Nb2WS4Te2 (P3m1)

This crystal was derived from Ta2MoS4Te2 (P3m1) by replacing Mo by W, then replacing Ta by Nb.

VASP relaxed the cell in rev-vdW-DF2, with PBE PAW potentials (S, Nb_sv, Te, W_sv), a 500 eV cutoff, Gaussian smearing of 0.1 eV.

Computing times, on virtual CPUs of a shared Intel Xeon server
Method | k-points | One run
rev-vdW-DF2 (VASP) | 10×10×2 | not given
r2SCAN+D3(BJ) (GPAW) | 10×10×2 | 3.5 min on 4 CPUs
r2SCAN-L (VASP) | 10×10×2 | not given
PBEsol+DMFT (w2dynamics) | 12×12×2 | not given
One run is the wall time to compute the 9-atom cell from scratch, at fixed geometry with those k-points, plus any analysis of its bands, orbitals and charges, which differs between methods. DMFT's k-points and times are for primitive cells, which can have fewer atoms, and one run covers its bands and all the iterations of its loop.

A machine-learned potential finds that this structure, once disturbed, distorts and gains at least 21 meV per atom. The formation energy's elemental references include the S8 molecule. The density of states is a broadened average over interpolated bands, and can be 20% or more from the value at the Fermi level itself.

Formation energy (eV/atom): rev-vdW-DF2 gives −0.805
Volume per atom (Å³): rev-vdW-DF2 gives 21.70
Density of states at E_F (states/eV per atom): rev-vdW-DF2 gives 0.83

It has no band gap in rev-vdW-DF2. The hybrid HSE06+D3(BJ) in the program VASP has no result, as it failed a test of convergence. Dynamical mean-field theory (PBEsol+DMFT in w2dynamics; U = 3 eV and J = 0.48 eV on Nb d; a static U of 3 eV on S p and 2 eV on Te p) describes the paramagnet at 600 K. Such results depend on U and J, and some true Mott insulators stay metals. The paramagnet is a Fermi liquid. It has a mass enhancement of 1.1 and no large unscreened d moment.

{"space_group": "P3m1 (No. 156)", "abc_angstrom": [3.381, 3.381, 19.734], "angles": [90, 90, 120], "sites": [["S", "1a", 0, 0, 0.2327], ["S", "1a", 0, 0, 0.3896], ["S", "1b", 0.3333, 0.6667, 0.0835], ["S", "1b", 0.3333, 0.6667, 0.9266], ["W", "1a", 0, 0, 0.6425], ["Te", "1b", 0.3333, 0.6667, 0.546], ["Te", "1b", 0.3333, 0.6667, 0.7387], ["Nb", "1a", 0, 0, 0.0054], ["Nb", "1b", 0.3333, 0.6667, 0.3106]]}